Relaxed structures from a DFT study of interstitial Ru in SnO2 (P42/mnm)

They can include metastable forms and reference structures, such as a clean host or a free molecule. Learned potentials proposed many of the starting structures, and made any amorphous part.

A periodic cell (O48RuSn24, charge +2), relaxed in r2SCAN:
73
Lattice="9.5187 0 0 0 9.5187 0 0 0 9.6027" pbc="T T T"
O 6.284 1.473 0
O 8.124 3.244 0
O 3.373 3.31 0
Sn 4.804 4.771 0.001
O 1.396 6.216 0.001
O 6.179 6.274 0
O 3.485 7.763 0.011
O 8.03 8.04 0
Sn 5.012 9.458 0.003
O 3.716 0.863 1.5
O 1.086 8.681 1.48
Sn 7.154 2.418 1.626
Sn 2.398 2.532 1.625
O 0.961 3.947 1.624
O 5.751 3.88 1.598
O 3.818 5.571 1.63
O 8.548 5.638 1.6
Sn 2.382 6.987 1.631
Sn 7.15 7.101 1.626
O 8.563 0.904 1.653
O 5.749 8.619 1.657
Sn 0.065 0.012 3.208
O 1.454 1.511 3.168
O 6.139 1.487 3.175
O 3.387 3.271 3.231
O 8.096 3.257 3.224
Sn 4.816 4.756 3.223
Sn 9.483 4.766 3.224
O 1.387 6.259 3.234
O 6.205 6.268 3.226
O 3.325 8.015 3.173
O 8.169 8.034 3.172
Sn 4.72 9.512 3.209
O 3.767 0.876 4.801
O 8.582 0.88 4.8
Sn 7.125 2.328 4.801
Sn 2.371 2.394 4.798
O 0.95 3.871 4.801
O 5.752 3.854 4.802
O 3.833 5.658 4.802
O 8.546 5.672 4.801
Sn 2.413 7.134 4.806
Sn 7.177 7.2 4.802
O 5.718 8.646 4.803
O 1.017 8.651 4.802
Sn 0.063 0.016 6.394
O 1.454 1.514 6.427
O 6.138 1.489 6.428
O 3.389 3.273 6.365
O 8.096 3.257 6.377
Sn 4.815 4.76 6.381
Sn 9.483 4.769 6.378
O 1.39 6.26 6.375
O 6.204 6.268 6.378
O 3.326 8.017 6.438
O 8.168 8.036 6.43
Sn 4.718 9.516 6.397
O 8.555 0.903 7.947
O 5.743 8.619 7.949
Sn 7.152 2.421 7.976
Sn 2.401 2.539 7.969
O 0.96 3.949 7.975
O 5.747 3.88 8.005
O 3.815 5.573 7.977
O 8.544 5.637 8.002
Sn 2.383 6.993 7.981
Sn 7.15 7.104 7.977
O 3.711 0.869 8.101
O 1.081 8.684 8.122
Ru 2.414 0.003 9.601
Sn 9.296 0.064 9.599
O 1.307 1.725 9.593
Sn 9.488 4.755 9.601

A periodic cell (O48RuSn24, charge +4, atomic moments summing to 1.9 μB), relaxed in r2SCAN:
73
Lattice="9.5187 0 0 0 9.5187 0 0 0 9.6027" pbc="T T T"
Ru 2.365 0.002 0.009
Sn 9.149 0.114 0.01
O 6.266 1.481 0.01
O 1.279 1.637 0.009
O 8.114 3.219 0.01
O 3.35 3.28 0.01
Sn 4.797 4.77 0.01
Sn 9.46 4.752 0.01
O 1.386 6.243 0.01
O 6.139 6.305 0.01
O 3.455 7.887 0.011
O 7.987 8.039 0.01
Sn 5.102 9.408 0.009
O 3.623 0.778 1.392
O 1.109 8.743 1.394
Sn 7.112 2.442 1.647
O 0.943 3.949 1.623
O 5.719 3.897 1.609
O 3.792 5.573 1.623
O 8.533 5.624 1.608
Sn 7.139 7.079 1.648
O 8.51 0.914 1.694
Sn 2.39 2.578 1.663
Sn 2.345 6.946 1.662
O 5.74 8.608 1.693
Sn 0.019 0.044 3.234
O 1.455 1.497 3.155
O 6.069 1.495 3.173
O 8.063 3.249 3.241
Sn 9.456 4.746 3.241
Sn 4.797 4.778 3.242
O 1.336 6.269 3.248
O 6.188 6.274 3.242
O 3.276 8.026 3.158
O 8.181 8.027 3.172
Sn 4.712 9.478 3.234
O 3.395 3.256 3.251
O 3.734 0.839 4.81
O 8.534 0.893 4.81
Sn 7.068 2.332 4.811
Sn 2.36 2.373 4.812
O 0.939 3.849 4.811
O 5.721 3.865 4.81
O 3.79 5.675 4.812
O 8.53 5.657 4.811
Sn 2.365 7.15 4.813
Sn 7.183 7.192 4.811
O 5.714 8.629 4.81
O 0.994 8.685 4.809
Sn 0.019 0.044 6.385
O 6.068 1.496 6.449
O 8.063 3.248 6.381
O 3.396 3.255 6.372
Sn 9.456 4.745 6.381
Sn 4.798 4.776 6.38
O 1.335 6.268 6.375
O 6.188 6.274 6.381
O 8.18 8.028 6.449
Sn 4.712 9.478 6.385
O 1.454 1.497 6.467
O 3.275 8.026 6.467
O 8.512 0.913 7.928
O 5.74 8.609 7.927
Sn 7.112 2.441 7.975
Sn 2.39 2.577 7.961
O 0.944 3.948 8
O 5.719 3.897 8.014
O 3.792 5.572 8
O 8.534 5.624 8.015
Sn 2.346 6.944 7.961
Sn 7.14 7.08 7.975
O 3.623 0.779 8.226
O 1.109 8.743 8.229

A periodic cell (O48RuSn24), relaxed in r2SCAN:
73
Lattice="9.5187 0 0 0 9.5187 0 0 0 9.6027" pbc="T T T"
Sn 9.455 0.043 0
O 1.323 1.555 0.001
O 6.425 1.614 -0.001
O 8.126 3.404 0.001
Sn 4.731 4.721 0
Sn 0.042 4.799 0.002
O 1.447 6.229 0.003
O 6.194 6.224 0
O 3.245 8.069 0.016
O 7.753 8.255 0
O 8.554 0.944 1.622
Sn 7.214 2.506 1.638
O 0.933 3.92 1.613
O 5.699 3.876 1.607
O 3.791 5.646 1.585
O 8.639 5.703 1.594
Sn 2.358 7.145 1.616
O 0.868 8.602 1.571
Sn 2.273 2.45 1.677
Sn 7.149 7.002 1.675
O 5.776 8.469 1.83
O 3.616 0.953 1.909
Sn 4.754 0.016 3.238
O 1.3 1.542 3.241
O 6.207 1.494 3.159
O 3.244 3.358 3.227
O 8.088 3.357 3.249
Sn 0.02 4.804 3.236
Sn 4.721 4.755 3.215
O 1.441 6.256 3.215
O 3.317 8.047 3.201
O 8.114 7.997 3.204
Sn 9.479 9.516 3.21
O 6.234 6.127 3.256
O 3.808 0.944 4.802
O 8.496 0.875 4.802
Sn 2.346 2.374 4.801
Sn 7.103 2.376 4.8
O 5.629 3.792 4.801
O 0.954 3.888 4.801
O 3.831 5.714 4.803
O 8.605 5.721 4.803
Sn 2.386 7.175 4.809
Sn 7.139 7.151 4.801
O 0.945 8.645 4.802
O 5.71 8.612 4.796
O 6.237 6.125 6.345
Sn 4.768 0.018 6.359
O 1.296 1.548 6.367
O 6.218 1.492 6.441
O 3.237 3.367 6.37
O 8.092 3.358 6.352
Sn 0.022 4.807 6.368
Sn 4.721 4.757 6.389
O 1.445 6.258 6.401
O 8.115 7.997 6.397
O 3.32 8.056 6.413
Sn 9.479 9.517 6.394
O 3.63 0.977 7.672
O 5.778 8.465 7.766
Sn 2.272 2.458 7.924
Sn 7.151 7 7.927
O 8.554 0.944 7.984
Sn 7.217 2.508 7.965
O 0.932 3.922 7.99
O 5.699 3.875 7.993
O 3.796 5.658 8.025
O 8.641 5.703 8.013
Sn 2.362 7.156 8.001
O 0.869 8.606 8.03
Ru 3.475 0.545 9.583
O 3.389 3.082 9.601
Sn 5.722 9.279 9.6

A periodic cell (O48RuSn24, charge +1, atomic moments summing to 1 μB), relaxed in r2SCAN:
73
Lattice="9.5187 0 0 0 9.5187 0 0 0 9.6027" pbc="T T T"
Sn 9.458 0.045 0
Ru 3.479 0.563 0.002
O 6.425 1.612 0
O 3.395 3.042 -0.001
O 8.127 3.41 0
Sn 4.738 4.715 0
Sn 0.042 4.814 0
O 1.459 6.243 0
O 6.198 6.223 0
O 3.273 8.078 0
O 7.765 8.25 0
Sn 5.744 9.266 0.001
O 8.557 0.943 1.619
Sn 7.216 2.506 1.636
O 0.933 3.928 1.607
O 5.696 3.876 1.609
O 3.79 5.644 1.576
O 8.642 5.71 1.593
Sn 2.37 7.161 1.609
O 0.873 8.61 1.57
Sn 2.263 2.455 1.69
Sn 7.148 7.006 1.675
O 5.77 8.465 1.829
O 3.585 0.929 1.922
Sn 4.761 0.015 3.239
O 6.205 1.499 3.158
O 1.286 1.556 3.246
O 3.244 3.358 3.229
O 8.089 3.357 3.248
Sn 0.022 4.807 3.235
Sn 4.722 4.756 3.215
O 1.445 6.262 3.204
O 3.327 8.041 3.201
O 8.113 7.996 3.206
Sn 9.479 9.516 3.21
O 6.236 6.128 3.256
O 3.809 0.941 4.803
O 8.488 0.868 4.801
Sn 2.347 2.376 4.801
Sn 7.099 2.375 4.802
O 5.624 3.791 4.801
O 0.959 3.901 4.802
O 3.829 5.71 4.802
O 8.607 5.722 4.801
Sn 2.385 7.173 4.802
Sn 7.138 7.153 4.801
O 5.707 8.616 4.802
O 0.95 8.65 4.801
O 6.238 6.126 6.346
Sn 4.761 0.016 6.366
O 6.205 1.498 6.447
O 1.287 1.554 6.356
O 3.247 3.356 6.373
O 8.088 3.357 6.354
Sn 0.02 4.809 6.368
Sn 4.722 4.756 6.388
O 1.445 6.263 6.4
O 3.326 8.043 6.403
O 8.114 7.994 6.397
Sn 9.479 9.516 6.391
O 3.584 0.93 7.687
O 5.77 8.466 7.774
Sn 2.26 2.458 7.911
Sn 7.148 7.007 7.927
O 8.557 0.944 7.984
Sn 7.216 2.506 7.967
O 0.931 3.93 7.994
O 5.695 3.875 7.995
O 3.792 5.645 8.028
O 8.641 5.71 8.011
Sn 2.37 7.161 7.995
O 0.873 8.609 8.032
O 1.334 1.555 9.601

A periodic cell (O48RuSn24, charge +3, atomic moments summing to 1 μB), relaxed in r2SCAN:
73
Lattice="9.5187 0 0 0 9.5187 0 0 0 9.6027" pbc="T T T"
Ru 2.397 0.003 0
O 6.282 1.473 0
O 8.127 3.233 0
Sn 4.81 4.773 0
Sn 9.487 4.752 0
O 1.408 6.224 0.002
O 6.174 6.291 0
O 3.494 7.815 0.002
O 8.022 8.051 0
Sn 5.075 9.415 0.003
O 3.674 0.811 1.424
O 1.119 8.721 1.421
Sn 7.141 2.434 1.631
Sn 2.4 2.552 1.634
O 5.746 3.891 1.597
O 0.964 3.952 1.623
O 3.819 5.572 1.624
O 8.555 5.633 1.598
Sn 2.388 6.975 1.636
Sn 7.162 7.09 1.631
O 8.545 0.912 1.673
O 5.76 8.611 1.677
Sn 0.053 0.028 3.217
O 1.468 1.5 3.159
O 6.114 1.493 3.167
O 3.404 3.257 3.229
O 8.09 3.256 3.229
Sn 4.817 4.764 3.227
Sn 9.483 4.76 3.228
O 1.379 6.269 3.23
O 6.212 6.267 3.228
O 3.315 8.025 3.163
O 8.191 8.03 3.167
Sn 4.727 9.498 3.216
O 3.766 0.86 4.802
O 8.571 0.886 4.802
Sn 7.109 2.329 4.801
Sn 2.382 2.386 4.8
O 0.96 3.863 4.801
O 5.745 3.855 4.801
O 3.825 5.663 4.802
O 8.554 5.67 4.802
Sn 2.405 7.14 4.803
Sn 7.189 7.196 4.801
O 5.729 8.64 4.801
O 1.018 8.665 4.801
Sn 0.055 0.027 6.387
O 1.468 1.5 6.439
O 6.112 1.493 6.436
O 3.405 3.256 6.372
O 8.089 3.256 6.373
Sn 4.817 4.764 6.375
Sn 9.482 4.761 6.375
O 1.38 6.268 6.374
O 6.211 6.268 6.375
O 3.316 8.025 6.444
O 8.189 8.03 6.435
Sn 4.728 9.498 6.386
O 8.542 0.913 7.927
O 5.758 8.612 7.928
Sn 7.14 2.434 7.971
Sn 2.398 2.552 7.966
O 5.744 3.89 8.006
O 0.962 3.951 7.979
O 3.817 5.572 7.979
O 8.554 5.633 8.005
Sn 2.386 6.975 7.97
Sn 7.162 7.091 7.972
O 3.669 0.808 8.179
O 1.114 8.718 8.181
Sn 9.232 0.109 9.6
O 1.294 1.706 9.6
O 3.373 3.3 9.601

A periodic cell (O48RuSn24, charge +6), relaxed in r2SCAN:
73
Lattice="9.5187 0 0 0 9.5187 0 0 0 9.6027" pbc="T T T"
Ru 2.366 0.001 0.008
Sn 9.11 0.159 0.011
O 6.251 1.47 0.011
O 1.277 1.607 0.014
O 3.369 3.242 0.009
O 8.107 3.203 0.011
Sn 4.812 4.769 0.009
Sn 9.443 4.753 0.012
O 1.365 6.281 0.01
O 6.145 6.32 0.01
O 3.457 7.915 0.004
O 8 8.052 0.011
Sn 5.139 9.363 0.008
O 3.563 0.74 1.366
O 1.175 8.779 1.362
O 5.711 3.901 1.614
O 0.943 3.96 1.613
O 3.794 5.566 1.612
O 8.534 5.618 1.613
O 8.509 0.924 1.711
Sn 7.099 2.451 1.653
Sn 2.388 2.605 1.671
Sn 2.348 6.918 1.671
Sn 7.152 7.073 1.652
O 5.743 8.6 1.709
O 1.467 1.483 3.141
O 3.274 8.028 3.145
O 6.06 1.493 3.171
O 8.059 3.248 3.247
Sn 9.456 4.74 3.244
Sn 4.798 4.787 3.245
O 6.196 6.272 3.246
O 8.191 8.028 3.17
Sn 4.726 9.466 3.249
Sn -0.001 0.059 3.253
O 3.397 3.261 3.255
O 1.33 6.268 3.252
O 3.736 0.824 4.81
O 8.522 0.908 4.814
Sn 7.052 2.338 4.812
Sn 2.376 2.364 4.813
O 0.941 3.83 4.811
O 5.712 3.866 4.809
O 3.79 5.693 4.813
O 8.54 5.656 4.812
Sn 2.352 7.158 4.811
Sn 7.198 7.184 4.811
O 5.727 8.613 4.806
O 0.994 8.698 4.809
Sn 0.004 0.055 6.371
O 3.403 3.256 6.368
O 8.054 3.25 6.377
Sn 9.454 4.736 6.378
Sn 4.799 4.782 6.377
O 1.334 6.262 6.369
O 6.193 6.275 6.377
Sn 4.732 9.462 6.365
O 1.456 1.494 6.479
O 6.058 1.494 6.454
O 3.265 8.039 6.479
O 8.189 8.029 6.452
O 8.508 0.922 7.912
Sn 2.388 2.605 7.949
O 5.742 8.599 7.91
Sn 7.1 2.449 7.973
O 5.718 3.905 8.01
O 0.94 3.957 8.011
O 3.792 5.562 8.009
O 8.54 5.622 8.01
Sn 2.347 6.917 7.952
Sn 7.152 7.073 7.971
O 3.558 0.743 8.258
O 1.169 8.782 8.253

A periodic cell (O48RuSn24, charge +6, atomic moments summing to 3.7 μB), relaxed in r2SCAN:
73
Lattice="9.5187 0 0 0 9.5187 0 0 0 9.6027" pbc="T T T"
Ru 2.349 0.007 0.008
Sn 9.061 0.125 0.009
O 6.319 1.461 0.011
O 1.299 1.595 0.009
O 3.325 3.278 0.008
O 8.079 3.257 0.011
Sn 4.78 4.768 0.011
Sn 9.452 4.762 0.011
O 1.387 6.251 0.009
O 6.141 6.277 0.011
O 3.406 7.936 0.007
O 7.92 8.056 0.01
Sn 5.159 9.406 0.011
O 3.606 0.759 1.357
O 1.102 8.767 1.359
O 0.916 3.933 1.619
O 5.675 3.88 1.616
O 3.793 5.593 1.617
O 8.544 5.646 1.615
O 8.525 0.959 1.704
Sn 7.101 2.467 1.653
Sn 2.386 2.597 1.673
Sn 2.327 6.931 1.674
Sn 7.119 7.063 1.651
O 5.699 8.571 1.704
O 1.472 1.483 3.147
Sn 0.01 0.058 3.237
O 6.061 1.479 3.163
Sn 9.45 4.742 3.238
Sn 4.775 4.788 3.24
O 3.233 8.043 3.15
O 8.162 8.047 3.162
Sn 4.693 9.467 3.236
O 3.375 3.275 3.263
O 8.027 3.274 3.261
O 1.33 6.252 3.259
O 6.199 6.252 3.262
O 3.738 0.845 4.81
O 8.528 0.915 4.81
Sn 7.033 2.316 4.813
Sn 2.351 2.364 4.812
O 0.907 3.824 4.81
O 5.685 3.848 4.811
O 3.795 5.704 4.812
O 8.538 5.681 4.812
Sn 2.346 7.163 4.81
Sn 7.188 7.214 4.812
O 5.692 8.611 4.809
O 0.964 8.682 4.809
Sn 0.011 0.059 6.382
O 3.375 3.276 6.359
O 8.024 3.276 6.364
Sn 9.451 4.741 6.383
Sn 4.776 4.786 6.382
O 1.328 6.253 6.36
O 6.196 6.255 6.363
Sn 4.695 9.468 6.382
O 1.47 1.484 6.473
O 6.058 1.482 6.462
O 3.233 8.044 6.471
O 8.158 8.05 6.462
O 8.528 0.96 7.917
Sn 2.384 2.597 7.947
Sn 2.326 6.927 7.945
O 5.7 8.573 7.918
Sn 7.101 2.465 7.974
O 0.914 3.933 8.005
O 5.677 3.88 8.008
O 3.794 5.592 8.004
O 8.545 5.646 8.009
Sn 7.118 7.062 7.973
O 3.604 0.758 8.261
O 1.101 8.765 8.261

A periodic cell (O48RuSn24, charge +5, atomic moments summing to 2.9 μB), relaxed in r2SCAN:
73
Lattice="9.5187 0 0 0 9.5187 0 0 0 9.6027" pbc="T T T"
Ru 2.366 0.002 0.008
Sn 9.077 0.113 0.009
O 6.299 1.488 0.011
O 1.31 1.591 0.009
O 8.12 3.22 0.011
O 3.347 3.261 0.009
Sn 4.799 4.766 0.01
Sn 9.459 4.755 0.011
O 1.39 6.261 0.009
O 6.133 6.303 0.011
O 3.424 7.932 0.008
O 7.951 8.034 0.011
Sn 5.176 9.408 0.01
O 3.614 0.754 1.358
O 1.121 8.766 1.359
O 5.711 3.9 1.611
O 0.947 3.953 1.618
O 3.789 5.569 1.617
O 8.541 5.623 1.61
O 8.521 0.932 1.699
Sn 7.115 2.465 1.657
Sn 2.398 2.6 1.678
Sn 2.34 6.923 1.678
Sn 7.133 7.057 1.657
O 5.729 8.589 1.7
O 1.47 1.488 3.143
O 3.262 8.033 3.146
Sn 0.009 0.055 3.243
O 6.067 1.489 3.164
Sn 9.456 4.74 3.247
Sn 4.797 4.783 3.247
O 8.182 8.033 3.163
Sn 4.72 9.468 3.243
O 3.409 3.251 3.258
O 8.063 3.25 3.251
O 1.323 6.273 3.256
O 6.187 6.273 3.251
O 3.736 0.827 4.81
O 8.529 0.903 4.811
Sn 7.053 2.333 4.813
Sn 2.366 2.364 4.812
O 0.946 3.84 4.812
O 5.717 3.866 4.81
O 3.783 5.684 4.812
O 8.534 5.657 4.812
Sn 2.359 7.159 4.812
Sn 7.196 7.191 4.811
O 5.719 8.62 4.809
O 0.993 8.696 4.809
Sn 0.01 0.054 6.377
O 3.411 3.25 6.363
O 8.062 3.25 6.374
Sn 9.454 4.74 6.377
Sn 4.799 4.782 6.375
O 1.322 6.272 6.366
O 6.188 6.273 6.372
Sn 4.721 9.467 6.376
O 1.469 1.488 6.478
O 6.066 1.49 6.46
O 3.262 8.034 6.477
O 8.181 8.034 6.46
O 8.522 0.933 7.922
Sn 2.399 2.6 7.942
Sn 2.34 6.921 7.943
O 5.729 8.59 7.921
Sn 7.115 2.464 7.968
O 5.711 3.9 8.013
O 0.947 3.952 8.005
O 3.79 5.568 8.005
O 8.541 5.623 8.015
Sn 7.133 7.057 7.967
O 3.613 0.755 8.26
O 1.119 8.766 8.261

A periodic cell (O96RuSn48, charge +2), relaxed in r2SCAN:
145
Lattice="-9.5187 -9.5187 0 9.5187 -9.5187 0 0 -9.5187 9.6027" pbc="T T T"
O 1.281 -17.318 0
O -1.42 -15.771 0
Sn -0.021 -14.258 0
Sn 4.774 -14.255 0
O -3.339 -12.789 0
O 1.438 -12.813 0
O -6.034 -11.262 -0.001
O 3.313 -10.983 0
O -1.506 -10.948 0
Sn -4.518 -9.581 0
Ru -7.124 -9.519 0
Sn -0.009 -9.511 0
Sn 4.765 -9.526 0
Sn 9.281 -9.459 -0.001
O 1.444 -8.055 0
O 6.262 -8.091 0
O -3.293 -8.023 0
O -6.189 -6.193 0
O -1.465 -6.216 0
O 3.32 -6.227 0
Sn -0.019 -4.784 0
Sn 4.779 -4.782 0
O -3.298 -3.303 0
O 1.421 -3.326 0
O -1.466 -1.496 0
O -8.45 -10.37 1.484
O -5.821 -8.655 1.499
Sn -2.388 -16.641 1.613
Sn 2.375 -16.507 1.633
O -3.807 -15.194 1.599
O 0.923 -15.116 1.621
O -5.686 -13.446 1.622
O -0.952 -13.363 1.599
O 3.826 -13.362 1.605
Sn -7.135 -12.051 1.629
Sn -2.372 -11.917 1.614
Sn 2.373 -11.896 1.596
Sn 7.128 -11.918 1.614
O 0.914 -10.444 1.592
O 5.702 -10.443 1.6
O -0.945 -8.595 1.601
O 3.842 -8.595 1.592
Sn -2.371 -7.119 1.615
Sn 2.384 -7.142 1.596
O -3.832 -5.674 1.603
O 0.931 -5.676 1.605
O -0.932 -3.846 1.602
O -0.948 -18.126 1.656
O -3.813 -10.432 1.658
O -1.396 -20.501 3.175
Sn 0.047 -19.031 3.217
O -3.319 -17.579 3.202
O 1.462 -17.549 3.178
O -6.199 -15.751 3.201
O -1.45 -15.742 3.209
O 3.337 -15.734 3.232
Sn -4.732 -14.306 3.221
Sn -0.028 -14.252 3.221
Sn 4.774 -14.26 3.204
O -8.101 -12.819 3.229
O -3.311 -12.816 3.21
O 1.438 -12.807 3.201
O 6.218 -12.805 3.215
O -6.225 -11.008 3.176
O -1.442 -10.978 3.202
O 3.311 -10.978 3.191
Sn -4.808 -9.525 3.218
Sn 0.003 -9.519 3.191
Sn 4.754 -9.52 3.191
O -3.363 -8.055 3.176
O 1.446 -8.06 3.191
O -1.46 -6.232 3.216
Sn -0.017 -4.777 3.204
Sn -2.37 -21.391 4.801
Sn 2.39 -21.421 4.819
O -3.836 -19.95 4.798
O 0.956 -19.945 4.801
O -0.925 -18.126 4.804
O 3.801 -18.131 4.803
Sn -2.39 -16.684 4.801
Sn 2.368 -16.655 4.82
O -8.597 -15.197 4.804
O -3.818 -15.208 4.816
O 0.921 -15.197 4.798
O 5.7 -15.208 4.786
O -5.682 -13.359 4.796
O 3.837 -13.358 4.806
O -0.943 -13.349 4.816
O 8.576 -13.349 4.787
Sn -2.37 -11.873 4.802
Sn 2.39 -11.902 4.783
O -3.836 -10.431 4.805
O 0.956 -10.426 4.801
O -0.925 -8.607 4.798
O 3.801 -8.612 4.8
Sn -2.391 -7.166 4.801
Sn 2.368 -7.136 4.782
Sn -0.028 -23.771 6.381
O 1.438 -22.326 6.401
O -1.442 -20.497 6.401
O 3.311 -20.497 6.411
Sn -4.808 -19.043 6.385
Sn 0.003 -19.037 6.412
Sn 4.754 -19.039 6.412
O -3.363 -17.575 6.426
O 1.446 -17.579 6.412
O 6.2 -17.579 6.4
O -1.46 -15.751 6.387
O 3.319 -15.751 6.402
O -6.182 -15.734 6.37
O 8.069 -15.742 6.393
Sn -4.745 -14.26 6.398
Sn -0.017 -14.296 6.398
Sn 4.786 -14.306 6.381
O -3.301 -12.806 6.387
O 1.418 -12.819 6.373
O 6.208 -12.816 6.393
O -1.395 -10.983 6.427
O 3.294 -11.008 6.426
Sn 0.046 -9.512 6.385
O 1.461 -8.029 6.424
O -3.814 -19.951 7.946
O 8.57 -18.127 7.946
O 0.923 -24.635 7.982
O -0.952 -22.882 8.004
O 3.825 -22.881 7.997
Sn -2.373 -21.436 7.989
Sn 2.373 -21.415 8.006
O 0.914 -19.963 8.01
O 5.702 -19.962 8.002
O -0.945 -18.114 8.002
O 3.842 -18.114 8.01
Sn 2.384 -16.661 8.006
Sn -2.371 -16.638 7.988
Sn 7.13 -16.641 7.989
Sn -7.144 -16.508 7.97
O -3.832 -15.193 8
O 0.931 -15.195 7.997
O 5.711 -15.194 8.004
O -0.932 -13.366 8
O 3.833 -13.446 7.981
Sn 2.384 -12.051 7.973
Sn -2.391 -11.919 7.989
O -5.821 -18.173 8.103
O 1.069 -10.37 8.117

A periodic cell (O96RuSn48, charge +4, atomic moments summing to 1.9 μB), relaxed in r2SCAN:
145
Lattice="-9.5187 -9.5187 0 9.5187 -9.5187 0 0 -9.5187 9.6027" pbc="T T T"
O 1.282 -17.418 0
O -1.403 -15.79 0
Sn -4.728 -14.303 0
Sn -0.024 -14.254 0
Sn 4.776 -14.248 0
O -3.349 -12.767 0
O 1.435 -12.82 0
O 6.215 -12.811 0
O -6.034 -11.139 0
O 3.329 -11.002 0
O -1.543 -10.92 0
Sn -4.389 -9.623 0
Ru -7.135 -9.519 0
Sn -0.011 -9.499 0
Sn 4.777 -9.539 0
Sn 9.156 -9.415 0
O 6.309 -8.118 0
O -3.318 -7.986 0
O 1.438 -8.036 0
O -6.2 -6.223 0
O -1.448 -6.226 0
O 3.331 -6.218 0
Sn -0.009 -4.789 0
O 1.448 -3.296 0
O -1.433 -1.533 0
O -8.379 -10.306 1.384
O -5.891 -8.732 1.385
Sn -2.401 -16.623 1.621
O -3.803 -15.177 1.6
O 0.91 -15.141 1.612
O -5.662 -13.417 1.612
O -0.948 -13.379 1.6
O 3.802 -13.391 1.606
Sn -2.351 -11.934 1.621
Sn 2.369 -11.898 1.59
Sn 7.131 -11.934 1.617
O 0.913 -10.44 1.583
O 5.729 -10.44 1.599
O -0.963 -8.598 1.599
O 3.852 -8.599 1.584
Sn -2.364 -7.103 1.617
Sn 2.398 -7.141 1.591
O -3.829 -5.664 1.598
O 0.964 -5.647 1.606
O -0.923 -3.855 1.598
O -0.948 -18.112 1.689
Sn 2.384 -16.467 1.659
Sn -7.136 -12.089 1.659
O -3.804 -10.444 1.689
O -1.354 -20.512 3.159
O -3.329 -17.568 3.204
O 1.484 -17.563 3.163
O -6.183 -15.752 3.197
O 3.376 -15.764 3.241
O -1.447 -15.748 3.216
Sn -4.726 -14.298 3.226
Sn -0.026 -14.259 3.227
Sn 4.781 -14.248 3.206
O -8.128 -12.793 3.241
O -3.305 -12.809 3.216
O 1.43 -12.805 3.197
O 6.223 -12.798 3.217
O -6.235 -10.994 3.163
O -1.423 -10.989 3.204
O 3.32 -10.987 3.183
Sn 0.005 -9.513 3.177
Sn 4.762 -9.526 3.177
O 1.447 -8.052 3.183
O -3.399 -8.044 3.159
O -1.456 -6.24 3.217
Sn -0.014 -4.79 3.206
Sn 0.027 -19.001 3.253
Sn -4.779 -9.555 3.253
Sn -2.347 -21.395 4.795
Sn 2.387 -21.414 4.831
O -3.811 -19.952 4.779
O 0.971 -19.919 4.802
O 3.796 -18.157 4.803
O -0.941 -18.123 4.824
Sn -2.405 -16.68 4.808
Sn 2.38 -16.662 4.831
O -8.579 -15.201 4.808
O -3.812 -15.193 4.819
O 0.94 -15.201 4.794
O 5.706 -15.193 4.783
O -5.692 -13.357 4.795
O -0.94 -13.363 4.819
O 3.826 -13.357 4.808
O 8.579 -13.363 4.783
Sn -2.347 -11.877 4.808
Sn 2.386 -11.895 4.771
O -3.811 -10.434 4.824
O 0.971 -10.401 4.8
O -0.941 -8.605 4.778
O 3.795 -8.638 4.8
Sn -2.405 -7.161 4.795
Sn 2.38 -7.144 4.771
Sn -4.78 -19.074 6.349
Sn 0.027 -9.482 6.349
Sn -0.026 -23.777 6.376
O 1.43 -22.324 6.405
O -1.423 -20.508 6.398
O 3.32 -20.506 6.419
Sn 0.005 -19.031 6.425
Sn 4.762 -19.045 6.425
O -3.399 -17.564 6.444
O 1.447 -17.57 6.419
O 6.19 -17.568 6.398
O -6.142 -15.763 6.362
O -1.456 -15.759 6.385
O 3.336 -15.752 6.405
O 8.072 -15.748 6.386
Sn -0.014 -14.309 6.396
Sn 4.792 -14.298 6.376
Sn -4.737 -14.248 6.396
O -3.296 -12.798 6.385
O 1.39 -12.793 6.362
O 6.213 -12.809 6.386
O -1.353 -10.994 6.443
O 3.283 -10.994 6.439
O 1.483 -8.044 6.439
O -3.805 -19.963 7.913
O 8.57 -18.113 7.913
Sn -7.135 -16.467 7.943
Sn 2.382 -12.089 7.943
O 0.91 -24.659 7.99
O -0.949 -22.898 8.003
O 3.802 -22.91 7.997
Sn -2.351 -21.452 7.981
Sn 2.369 -21.416 8.012
O 0.914 -19.958 8.019
O 5.729 -19.958 8.003
O -0.963 -18.117 8.003
O 3.852 -18.118 8.019
Sn 2.398 -16.66 8.012
Sn -2.364 -16.622 7.985
Sn 7.117 -16.623 7.981
O -3.829 -15.183 8.004
O 0.964 -15.166 7.997
O 5.715 -15.177 8.002
O -0.923 -13.374 8.004
O 3.856 -13.416 7.99
Sn -2.388 -11.934 7.985
O -5.891 -18.251 8.218
O 1.139 -10.306 8.218
